Hexagonal Ta5MoN6 from first principles

Ta5MoN6 was built from W5MoN6 (P-62m; itself made from WN by substitution) by replacing W by Ta.

Method
Our DFT code relaxed the cell in r2SCAN, with our DFT code's soft PAW datasets, plane waves to 500 eV, Gaussian smearing of 0.1 eV. A copy was also relaxed with PBEsol (our DFT code).

Computing times, on virtual CPUs of a shared Intel Xeon server
Method | k-points | One run
r2SCAN (our DFT code) | 7×7×6 | 52 s on 1 CPU
PBEsol (our DFT code) | 7×7×6 | 57 s on 1 CPU
SCAN (GPAW) | 7×7×6 | not given
HSE06 (VASP) | 6×6×6 | not given
One run is the wall time to compute the 12-atom cell from scratch, at fixed geometry with those k-points, plus any analysis of its bands, orbitals and charges, which differs between methods. HSE06 (VASP) takes its exact exchange from every second k-point along each axis.

The resistivity is only the part that phonons cause in a perfect, ordered crystal, by the Boltzmann equation with harmonic phonons and no thermal expansion. In tests, half of 74 compounds measured 1.1 to 2 times r2SCAN's value, or 1.2 to 2.1 times PBEsol's, in part from their defects. A quarter measured more, carbides often several times as much, and a few about a third less than was computed. Spin-orbit coupling is left out, and can matter with Ta: in tests with Ta, W, Re, Ir and Pt, leaving it out put the resistivity 4 to 36% low. The mean over directions is the inverse of the mean conductivity, and is near a polycrystal's value.

Structure
The crystal is hexagonal (P-62m). Its primitive cell in POSCAR format:
Ta5MoN6
1.0
5.074 0 0
-2.537 4.3942 0
0 0 5.7341
N Mo Ta
6 1 5
Direct
0.664 0 0.2483
0.664 0 0.7517
0.336 0.336 0.2483
0.336 0.336 0.7517
0 0.664 0.2483
0 0.664 0.7517
0 0 0
0.3333 0.6667 0.5
0.3333 0.6667 0
0 0 0.5
0.6667 0.3333 0.5
0.6667 0.3333 0

Properties
Property | r2SCAN | PBEsol
Formation energy (eV/atom) | −1.180 | −1.195
Volume per atom (Å³) | 10.65 | 10.50
Resistivity from phonons at 300 K (mean over directions), in μΩ cm | 29.4 | 25.7
Bulk modulus (GPa) | n/a | 364

It has no band gap in r2SCAN, and the states at the Fermi level are mainly Ta d and Mo d. It has none in HSE06 either.

Stability
At 0 K, r2SCAN finds no imaginary vibration in a supercell of 216 atoms.